Relaxed structures: BaPdO2

In BaPdO2, every Ba atom was replaced by Ge, Sr or Cd. Each began in the structure of BaPdO2, and the atoms and the lattice relaxed within its symmetry.

BaPdO2 (P4/mmm), relaxed in PBEsol (VASP):
{"group": "P4/mmm", "cell": {"a": 4.08, "c": 3.773}, "sites": [["Ba", "1b", 0, 0, 0.5], ["O", "2f", 0, 0.5, 0], ["Pd", "1c", 0.5, 0.5, 0]]}

SrPdO2 (P4/mmm), held on the lattice of BaPdO2, relaxed in PBEsol (VASP):
{"group": "P4/mmm", "cell": {"a": 4.08, "c": 3.773}, "sites": [["O", "2f", 0, 0.5, 0], ["Pd", "1c", 0.5, 0.5, 0], ["Sr", "1b", 0, 0, 0.5]]}
